Relaxed structures: LiTaO3

In LiTaO3, every Li atom was replaced by Na or K. Each began in the structure of LiTaO3, and the atoms and the lattice relaxed within its symmetry.

LiTaO3 (P4/mbm), unstable to distortion according to a learned potential, relaxed in PBEsol (VASP):
{"group": "P4/mbm", "cell": {"a": 5.373, "c": 3.919}, "sites": [["Li", "2c", 0, 0.5, 0.5], ["O", "2b", 0, 0, 0.5], ["O", "4g", 0.177, 0.323, 0], ["Ta", "2a", 0, 0, 0]]}

LiTaO3 (P4/mbm), unstable to distortion according to a learned potential, relaxed in BLYP (SIESTA):
{"group": "P4/mbm", "cell": {"a": 5.47, "c": 3.97}, "sites": [["Li", "2c", 0, 0.5, 0.5], ["O", "2b", 0, 0, 0.5], ["O", "4g", 0.18, 0.32, 0], ["Ta", "2a", 0, 0, 0]]}

NaTaO3 (P4/mbm), relaxed in PBEsol (VASP):
{"group": "P4/mbm", "cell": {"a": 5.491, "c": 3.958}, "sites": [["Na", "2c", 0, 0.5, 0.5], ["O", "2b", 0, 0, 0.5], ["O", "4g", 0.1995, 0.3005, 0], ["Ta", "2a", 0, 0, 0]]}

NaTaO3 (P4/mbm), relaxed in BLYP (SIESTA):
{"group": "P4/mbm", "cell": {"a": 5.588, "c": 4.012}, "sites": [["Na", "2c", 0, 0.5, 0.5], ["O", "2b", 0, 0, 0.5], ["O", "4g", 0.2038, 0.2962, 0], ["Ta", "2a", 0, 0, 0]]}
